Monoclinic Sb4AsTe4Br from first principles

The starting structure is that of Sb2SeTe2 (R3m), with Se replaced by equal parts of As and Br in one ordered arrangement.

GPAW relaxed the cell in PBE+D3(BJ), with GPAW's PBE PAW data sets, plane waves to 550 eV, Gaussian smearing of 0.02 eV, D3(BJ) dispersion. That geometry also served for the hybrid HSE06 (VASP).

Computing times, on virtual CPUs of a shared server
Method | k-points | One run
PBE+D3(BJ) (GPAW) | 6×4×6 | 3.1 min on 8 CPUs
HSE06 (VASP) | 3×2×3 | not given
One run is the wall time to compute the 10-atom cell from scratch, at fixed geometry with those k-points, plus any analysis of its bands, orbitals and charges, which differs between methods.

The HSE06 k-mesh misses a band edge, which was reached by a step of 0.21 eV along the PBE+D3(BJ) bands. Spin-orbit coupling is left out of the properties listed below, though the crystal holds Sb and Te. The formation energy's elemental references include the Br2 molecule.

data_Sb4AsTe4Br
_symmetry_space_group_name_H-M 'Cm'
_symmetry_Int_Tables_number 8
_cell_length_a 19.898
_cell_length_b 4.195
_cell_length_c 7.273
_cell_angle_alpha 90
_cell_angle_beta 97.09
_cell_angle_gamma 90
loop_
_atom_site_label
_atom_site_fract_x
_atom_site_fract_y
_atom_site_fract_z
As1 0.8164 0 0.5965
Br1 0.3167 0 0.1085
Sb1 0.5973 0 0.1902
Sb2 0.9012 0 0.3301
Sb3 0.1039 0 0.7111
Sb4 0.3915 0 0.771
Te1 0.1875 0 0.3984
Te2 0.4953 0 0.5016
Te3 0.6903 0 0.8957
Te4 0.9998 0 0.9968

Property | Method and value
Band gap (eV) | PBE+D3(BJ) gives 0.25, HSE06 gives 0.35
Formation energy (eV/atom) | PBE+D3(BJ) gives −0.133
Volume per atom (Å³) | PBE+D3(BJ) gives 30.13

The PBE+D3(BJ) gap is so narrow that the bands may be crossed or inverted.

At 0 K, the machine-learned potential MACE-MPA-0+D3(BJ) finds no imaginary vibration in a supercell of 80 atoms.